SnCdZnSe3 (Imm2)

This crystal was derived from MgCdZnSe3 (Imm2; itself made from ZnSe by substitution) by replacing Mg by Sn.

Structure relaxed by PBEsol in the program VASP. Also run on that structure: the hybrid HSE06 (VASP) and HLE17 (VASP). Relaxed separately: the machine-learned potential PET-OMAD-S.

Computing times, on virtual CPUs of a shared Intel Xeon server
Method | k-points | One run
PBEsol (VASP) | 6×6×6 | 98 s on 1 CPU
HLE17 (VASP) | 6×6×6 | 3.5 min on 2 CPUs
M06-SX (VASP) | 4×4×4 | 2.8 min on 16 CPUs
HSE06 (VASP) | 4×4×4 | 4.1 min on 16 CPUs
PET-OMAD-S | n/a | under 1 s on 1 CPU
One run is the wall time to compute the 6-atom cell from scratch, at fixed geometry with those k-points, plus any analysis of its bands, orbitals and charges, which differs between methods.

A machine-learned potential finds that this structure, once disturbed, distorts and gains at least 54 meV per atom. HLE17 is the meta-GGA TPSS with its exchange raised by a quarter and its correlation halved, for band gaps.

Property | Method and value
Band gap (eV) | PBEsol gives 0.60, HSE06 gives 1.27, HLE17 gives 1.47
Formation energy (eV/atom) | PBEsol gives −0.394, PET-OMAD-S gives −0.407
Volume per atom (Å³) | PBEsol gives 28.69, PET-OMAD-S gives 28.63
Harmonic-mean electron mass (m_e) | HLE17 gives 0.419
Harmonic-mean hole mass (m_e) | PBEsol gives 0.78
Highest TO phonon at Γ (cm⁻¹) | PBEsol gives 198, PET-OMAD-S gives 196

In PBEsol the gap is indirect; the valence edge is mainly Se p.

At 0 K, PBEsol finds a vibration that is very soft or unstable.

data_SnCdZnSe3
_symmetry_space_group_name_H-M 'Imm2'
_symmetry_Int_Tables_number 44
_cell_length_a 4.21
_cell_length_b 4.235
_cell_length_c 19.312
_cell_angle_alpha 90
_cell_angle_beta 90
_cell_angle_gamma 90
loop_
_atom_site_label
_atom_site_fract_x
_atom_site_fract_y
_atom_site_fract_z
Sn1 0 0 0.6707
Zn1 0 0 0.3402
Se1 0.5 0 0.0706
Se2 0 0.5 0.273
Se3 0.5 0 0.4073
Cd1 0 0 0.9884

Zn has 4 Se at 2.47 to 2.48 Å; Cd has 4 Se at 2.63 to 2.64 Å; Sn has 4 Se at 2.87 to 2.89 Å.